Relaxed structures: Rb2YScSe4

In Rb2YScSe4, one Sc atom in 4 was replaced by Zr, Lu or Hf. All runs used one cell of 32 atoms, in which the atoms and the lattice relaxed.

Rb2YScSe4 (P2/m), relaxed in PBEsol:
{"group": "P2/m", "cell": {"a": 7.056, "b": 4.073, "c": 8.174, "beta": 106.7}, "sites": [["Rb", "1a", 0, 0, 0], ["Rb", "1e", 0.5, 0.5, 0], ["Sc", "1g", 0.5, 0, 0.5], ["Se", "2m", 0.243, 0, 0.695], ["Se", "2n", 0.2808, 0.5, 0.31], ["Y", "1f", 0, 0.5, 0.5]]}

Rb2YScSe4 (P2/m), relaxed in r2SCAN+D3(BJ)-ATM:
{"group": "P2/m", "cell": {"a": 7.108, "b": 4.103, "c": 8.228, "beta": 106.71}, "sites": [["Rb", "1a", 0, 0, 0], ["Rb", "1e", 0.5, 0.5, 0], ["Sc", "1g", 0.5, 0, 0.5], ["Se", "2m", 0.2425, 0, 0.6948], ["Se", "2n", 0.2804, 0.5, 0.3101], ["Y", "1f", 0, 0.5, 0.5]]}

Zr substituting for Sc in Rb2YScSe4 (P2/m), 1 in 4, spin-polarized, relaxed in r2SCAN:
{"group": "C2/m", "cell": {"a": 14.294, "b": 16.506, "c": 9.245, "beta": 121.05}, "sites": [["Rb", "2a", 0, 0, 0], ["Rb", "2b", 0, 0.5, 0], ["Rb", "4g", 0, 0.2508, 0], ["Rb", "8j", 0.2495, 0.1245, 0], ["Sc", "2d", 0, 0.5, 0.5], ["Sc", "4h", 0, 0.2494, 0.5], ["Se", "4i", 0.2261, 0.5, 0.6941], ["Se", "4i", 0.2265, 0, 0.6931], ["Se", "8j", 0.0149, 0.3752, 0.311], ["Se", "8j", 0.0159, 0.1258, 0.3103], ["Se", "8j", 0.2262, 0.2495, 0.695], ["Y", "8j", 0.249, 0.3743, 0.5004], ["Zr", "2c", 0, 0, 0.5]]}

Zr substituting for Sc in Rb2YScSe4 (P2/m), 1 in 4, spin-polarized, relaxed in PBEsol:
{"group": "C2/m", "cell": {"a": 14.069, "b": 16.219, "c": 9.147, "beta": 120.92}, "sites": [["Rb", "2a", 0, 0, 0], ["Rb", "2b", 0, 0.5, 0], ["Rb", "4g", 0, 0.25, 0], ["Rb", "8j", 0.2494, 0.3748, 0.9985], ["Sc", "2d", 0, 0.5, 0.5], ["Sc", "4h", 0, 0.2507, 0.5], ["Se", "4i", 0.2256, 0, 0.6965], ["Se", "4i", 0.2269, 0.5, 0.6963], ["Se", "8j", 0.0137, 0.1239, 0.3084], ["Se", "8j", 0.0145, 0.3749, 0.3088], ["Se", "8j", 0.2265, 0.2495, 0.6962], ["Y", "8j", 0.2492, 0.3747, 0.5005], ["Zr", "2c", 0, 0, 0.5]]}

Zr substituting for Sc in Rb2YScSe4 (P2/m), 1 in 4, spin-polarized, relaxed in r2SCAN+D3(BJ)-ATM:
{"group": "C2/m", "cell": {"a": 14.215, "b": 16.415, "c": 9.2, "beta": 121.04}, "sites": [["Rb", "2a", 0, 0, 0], ["Rb", "2b", 0, 0.5, 0], ["Rb", "4g", 0, 0.2509, 0], ["Rb", "8j", 0.2496, 0.1245, 0.0002], ["Sc", "2d", 0, 0.5, 0.5], ["Sc", "4h", 0, 0.2492, 0.5], ["Se", "4i", 0.2264, 0.5, 0.6951], ["Se", "4i", 0.2267, 0, 0.6942], ["Se", "8j", 0.0146, 0.3752, 0.3099], ["Se", "8j", 0.0155, 0.1257, 0.3089], ["Se", "8j", 0.2265, 0.2495, 0.6961], ["Y", "8j", 0.249, 0.3743, 0.5004], ["Zr", "2c", 0, 0, 0.5]]}

Lu substituting for Sc in Rb2YScSe4 (P2/m), 1 in 4, relaxed in r2SCAN:
{"group": "C2/m", "cell": {"a": 14.343, "b": 16.558, "c": 9.258, "beta": 121.11}, "sites": [["Lu", "2c", 0, 0, 0.5], ["Rb", "2a", 0, 0, 0], ["Rb", "2b", 0, 0.5, 0], ["Rb", "4g", 0, 0.2521, 0], ["Rb", "8j", 0.2499, 0.1252, 0.0004], ["Sc", "2d", 0, 0.5, 0.5], ["Sc", "4h", 0, 0.2509, 0.5], ["Se", "4i", 0.2257, 0.5, 0.6935], ["Se", "4i", 0.2305, 0, 0.6965], ["Se", "8j", 0.015, 0.3753, 0.3119], ["Se", "8j", 0.0162, 0.1278, 0.3082], ["Se", "8j", 0.2253, 0.2497, 0.6931], ["Y", "8j", 0.2492, 0.3746, 0.5004]]}

Lu substituting for Sc in Rb2YScSe4 (P2/m), 1 in 4, relaxed in PBEsol:
{"group": "C2/m", "cell": {"a": 14.162, "b": 16.348, "c": 9.149, "beta": 121.08}, "sites": [["Lu", "2c", 0, 0, 0.5], ["Rb", "2a", 0, 0, 0], ["Rb", "2b", 0, 0.5, 0], ["Rb", "4g", 0, 0.2522, 0], ["Rb", "8j", 0.2498, 0.1252, 0.0004], ["Sc", "2d", 0, 0.5, 0.5], ["Sc", "4h", 0, 0.2509, 0.5], ["Se", "4i", 0.2259, 0.5, 0.6948], ["Se", "4i", 0.2311, 0, 0.6981], ["Se", "8j", 0.0144, 0.3754, 0.3107], ["Se", "8j", 0.0157, 0.128, 0.3069], ["Se", "8j", 0.2256, 0.2497, 0.6944], ["Y", "8j", 0.2491, 0.3746, 0.5003]]}

Lu substituting for Sc in Rb2YScSe4 (P2/m), 1 in 4, relaxed in r2SCAN+D3(BJ)-ATM:
{"group": "C2/m", "cell": {"a": 14.267, "b": 16.469, "c": 9.21, "beta": 121.1}, "sites": [["Lu", "2c", 0, 0, 0.5], ["Rb", "2a", 0, 0, 0], ["Rb", "2b", 0, 0.5, 0], ["Rb", "4g", 0, 0.2523, 0], ["Rb", "8j", 0.2499, 0.1252, 0.0004], ["Sc", "2d", 0, 0.5, 0.5], ["Sc", "4h", 0, 0.2509, 0.5], ["Se", "4i", 0.226, 0.5, 0.6946], ["Se", "4i", 0.2309, 0, 0.6977], ["Se", "8j", 0.0146, 0.3754, 0.3108], ["Se", "8j", 0.0158, 0.1278, 0.3071], ["Se", "8j", 0.2257, 0.2497, 0.6942], ["Y", "8j", 0.2492, 0.3746, 0.5004]]}

Hf substituting for Sc in Rb2YScSe4 (P2/m), 1 in 4, spin-polarized, relaxed in r2SCAN:
{"group": "C2/m", "cell": {"a": 14.245, "b": 16.422, "c": 9.252, "beta": 120.94}, "sites": [["Hf", "2c", 0, 0, 0.5], ["Rb", "2a", 0, 0, 0], ["Rb", "2b", 0, 0.5, 0], ["Rb", "4g", 0, 0.2486, 0], ["Rb", "8j", 0.2491, 0.3748, 0.9982], ["Sc", "2d", 0, 0.5, 0.5], ["Sc", "4h", 0, 0.2511, 0.5], ["Se", "4i", 0.2228, 0, 0.6932], ["Se", "4i", 0.2269, 0.5, 0.6951], ["Se", "8j", 0.0141, 0.1221, 0.3116], ["Se", "8j", 0.0152, 0.3747, 0.3093], ["Se", "8j", 0.2267, 0.2496, 0.6953], ["Y", "8j", 0.2488, 0.3745, 0.5004]]}

Hf substituting for Sc in Rb2YScSe4 (P2/m), 1 in 4, spin-polarized, relaxed in PBEsol:
{"group": "C2/m", "cell": {"a": 14.049, "b": 16.196, "c": 9.148, "beta": 120.87}, "sites": [["Hf", "2c", 0, 0, 0.5], ["Rb", "2a", 0, 0, 0], ["Rb", "2b", 0, 0.5, 0], ["Rb", "4g", 0, 0.2489, 0], ["Rb", "8j", 0.2492, 0.3748, 0.9983], ["Sc", "2d", 0, 0.5, 0.5], ["Sc", "4h", 0, 0.2513, 0.5], ["Se", "4i", 0.2238, 0, 0.6954], ["Se", "4i", 0.2272, 0.5, 0.6969], ["Se", "8j", 0.0134, 0.1225, 0.3101], ["Se", "8j", 0.0143, 0.3748, 0.308], ["Se", "8j", 0.2269, 0.2496, 0.6971], ["Y", "8j", 0.2489, 0.3745, 0.5004]]}

Hf substituting for Sc in Rb2YScSe4 (P2/m), 1 in 4, spin-polarized, relaxed in r2SCAN+D3(BJ)-ATM:
{"group": "C2/m", "cell": {"a": 14.168, "b": 16.333, "c": 9.207, "beta": 120.93}, "sites": [["Hf", "2c", 0, 0, 0.5], ["Rb", "2a", 0, 0, 0], ["Rb", "2b", 0, 0.5, 0], ["Rb", "4g", 0, 0.2486, 0], ["Rb", "8j", 0.2491, 0.3748, 0.9983], ["Sc", "2d", 0, 0.5, 0.5], ["Sc", "4h", 0, 0.2512, 0.5], ["Se", "4i", 0.2233, 0, 0.6944], ["Se", "4i", 0.2272, 0.5, 0.6963], ["Se", "8j", 0.0138, 0.1223, 0.3104], ["Se", "8j", 0.0147, 0.3747, 0.3082], ["Se", "8j", 0.227, 0.2496, 0.6965], ["Y", "8j", 0.2488, 0.3745, 0.5004]]}
